SnGe3Si12 (R3m)

The starting structure is that of Si (Fd-3m), with 3/16 of the Si replaced by Ge and 1/16 of the Si replaced by Sn in one ordered arrangement.

How was it computed?
We optimised the atoms and lattice with plane-wave r2SCAN in VASP, keeping the symmetry. We then ran the hybrid HSEsol (VASP) on the result. For comparison we relaxed it with PBEsol (VASP) and the machine-learned potential PET-MAD-S 1.6.

Computing times, on virtual CPUs of a shared Intel Xeon server
Method | k-points | One run
r2SCAN (VASP) | 8×8×8 | 3.2 min on 12 CPUs
PBEsol (VASP) | 8×8×8 | 3.2 min on 8 CPUs
HSEsol (VASP) | 4×4×4 | 5.4 min on 16 CPUs
PET-MAD-S 1.6 | n/a | under 1 s on 1 CPU
One run is the wall time to compute the 16-atom cell from scratch, at fixed geometry with those k-points, plus any analysis of its bands, orbitals and charges, which differs between methods.

Where are the atoms?
The crystal is trigonal (R3m). Its primitive cell in fractional coordinates:
a, b, c = 3.921, 3.921, 25.772 Å; α, β, γ = 94.36°, 94.36°, 60°
Si 0.687 0.687 0.0611
Si 0.4051 0.4051 0.2154
Si 0.062 0.062 0.1861
Si 0.7789 0.7789 0.3367
Si 0.4358 0.4358 0.3074
Si 0.1539 0.1539 0.4618
Si 0.5344 0.5344 0.6031
Si 0.9078 0.9078 0.7235
Si 0.5647 0.5647 0.6942
Si 0.2828 0.2828 0.8485
Si 0.6565 0.6565 0.9695
Si 0.3134 0.3134 0.9401
Ge 0.0308 0.0308 0.0924
Ge 0.8102 0.8102 0.4305
Ge 0.9391 0.9391 0.8172
Sn 0.1875 0.1875 0.5625

What does the calculation predict?
Property | r2SCAN | HSEsol | PBEsol | PET-MAD-S 1.6
Band gap (eV) | 0.10 | 0.40 | 0.00 | n/a
Formation energy (eV/atom) | 0.053 | n/a | 0.048 | 0.046
Volume per atom (Å³) | 21.37 | n/a | 21.27 | 21.44
Bulk modulus (GPa) | n/a | n/a | n/a | 80

What is known of its stability?
At 0 K, PET-MAD-S 1.6 finds no imaginary vibration in a supercell of 64 atoms. In r2SCAN it is unstable against its elements.